Relaxed structures: LaIrPdSb2

A uniaxial stress strained LaIrPdSb2 along [001]. Positive strain is tensile. Indices refer to the conventional cell of the ordered crystal (P4/nmm). The atoms and the rest of the lattice relaxed, so that the only stress is the imposed one.

LaIrPdSb2 (P4/nmm), -1.5% uniaxial strain along [001], relaxed in r2SCAN (VASP):
{"group": "P4/nmm", "origin": 2, "cell": {"a": 4.664, "c": 10.276}, "sites": [["Ir", "2c", 0.25, 0.25, 0.3848], ["La", "2c", 0.25, 0.25, 0.7517], ["Pd", "2a", 0.25, 0.75, 0], ["Sb", "2b", 0.25, 0.75, 0.5], ["Sb", "2c", 0.25, 0.25, 0.1331]]}

LaIrPdSb2 (P4/nmm), -1.5% uniaxial strain along [001], relaxed in PBEsol (VASP):
{"group": "P4/nmm", "origin": 2, "cell": {"a": 4.619, "c": 10.213}, "sites": [["Ir", "2c", 0.25, 0.25, 0.3828], ["La", "2c", 0.25, 0.25, 0.7517], ["Pd", "2a", 0.25, 0.75, 0], ["Sb", "2b", 0.25, 0.75, 0.5], ["Sb", "2c", 0.25, 0.25, 0.1317]]}

LaIrPdSb2 (P4/nmm), -3% uniaxial strain along [001], relaxed in r2SCAN (VASP):
{"group": "P4/nmm", "origin": 2, "cell": {"a": 4.694, "c": 10.119}, "sites": [["Ir", "2c", 0.25, 0.25, 0.3861], ["La", "2c", 0.25, 0.25, 0.7508], ["Pd", "2a", 0.25, 0.75, 0], ["Sb", "2b", 0.25, 0.75, 0.5], ["Sb", "2c", 0.25, 0.25, 0.1313]]}

LaIrPdSb2 (P4/nmm), -3% uniaxial strain along [001], relaxed in PBEsol (VASP):
{"group": "P4/nmm", "origin": 2, "cell": {"a": 4.65, "c": 10.057}, "sites": [["Ir", "2c", 0.25, 0.25, 0.3842], ["La", "2c", 0.25, 0.25, 0.7508], ["Pd", "2a", 0.25, 0.75, 0], ["Sb", "2b", 0.25, 0.75, 0.5], ["Sb", "2c", 0.25, 0.25, 0.13]]}

LaIrPdSb2 (P4/nmm), -4.5% uniaxial strain along [001], relaxed in r2SCAN (VASP):
{"group": "P4/nmm", "origin": 2, "cell": {"a": 4.723, "c": 9.963}, "sites": [["Ir", "2c", 0.25, 0.25, 0.3872], ["La", "2c", 0.25, 0.25, 0.7505], ["Pd", "2a", 0.25, 0.75, 0], ["Sb", "2b", 0.25, 0.75, 0.5], ["Sb", "2c", 0.25, 0.25, 0.1295]]}

LaIrPdSb2 (P4/nmm), -4.5% uniaxial strain along [001], relaxed in PBEsol (VASP):
{"group": "P4/nmm", "origin": 2, "cell": {"a": 4.68, "c": 9.902}, "sites": [["Ir", "2c", 0.25, 0.25, 0.3855], ["La", "2c", 0.25, 0.25, 0.7501], ["Pd", "2a", 0.25, 0.75, 0], ["Sb", "2b", 0.25, 0.75, 0.5], ["Sb", "2c", 0.25, 0.25, 0.1281]]}

LaIrPdSb2 (P4/nmm), -4.5% uniaxial strain along [001], other dimensions held, relaxed in r2SCAN (VASP):
{"group": "P4/nmm", "origin": 2, "cell": {"a": 4.635, "c": 9.963}, "sites": [["Ir", "2c", 0.25, 0.25, 0.3847], ["La", "2c", 0.25, 0.25, 0.7509], ["Pd", "2a", 0.25, 0.75, 0], ["Sb", "2b", 0.25, 0.75, 0.5], ["Sb", "2c", 0.25, 0.25, 0.1299]]}

LaIrPdSb2 (P4/nmm), -4.5% uniaxial strain along [001], other dimensions held, relaxed in PBEsol (VASP):
{"group": "P4/nmm", "origin": 2, "cell": {"a": 4.59, "c": 9.902}, "sites": [["Ir", "2c", 0.25, 0.25, 0.383], ["La", "2c", 0.25, 0.25, 0.7508], ["Pd", "2a", 0.25, 0.75, 0], ["Sb", "2b", 0.25, 0.75, 0.5], ["Sb", "2c", 0.25, 0.25, 0.1288]]}
